Relaxed structures: GeSiC2

Hydrostatic pressure was applied to GeSiC2. The atoms and the lattice relaxed at each pressure.

GeSiC2 (P-6m2), at 2 GPa, relaxed in rev-vdW-DF2 (Quantum ESPRESSO):
{"group": "P-6m2", "cell": {"a": 3.161, "c": 6.551}, "sites": [["C", "1b", 0, 0, 0.5], ["C", "1c", "1/3", "2/3", 0], ["Ge", "1a", 0, 0, 0], ["Si", "1f", "2/3", "1/3", 0.5]]}

GeSiC2 (P-6m2), at 4 GPa, relaxed in rev-vdW-DF2 (Quantum ESPRESSO):
{"group": "P-6m2", "cell": {"a": 3.154, "c": 6.309}, "sites": [["C", "1b", 0, 0, 0.5], ["C", "1c", "1/3", "2/3", 0], ["Ge", "1a", 0, 0, 0], ["Si", "1f", "2/3", "1/3", 0.5]]}

GeSiC2 (P-6m2), at 6 GPa, relaxed in rev-vdW-DF2 (Quantum ESPRESSO):
{"group": "P-6m2", "cell": {"a": 3.147, "c": 6.13}, "sites": [["C", "1b", 0, 0, 0.5], ["C", "1c", "1/3", "2/3", 0], ["Ge", "1a", 0, 0, 0], ["Si", "1f", "2/3", "1/3", 0.5]]}

GeSiC2 (P-6m2), at 8 GPa, relaxed in rev-vdW-DF2 (Quantum ESPRESSO):
{"group": "P-6m2", "cell": {"a": 3.141, "c": 5.987}, "sites": [["C", "1b", 0, 0, 0.5], ["C", "1c", "1/3", "2/3", 0], ["Ge", "1a", 0, 0, 0], ["Si", "1f", "2/3", "1/3", 0.5]]}
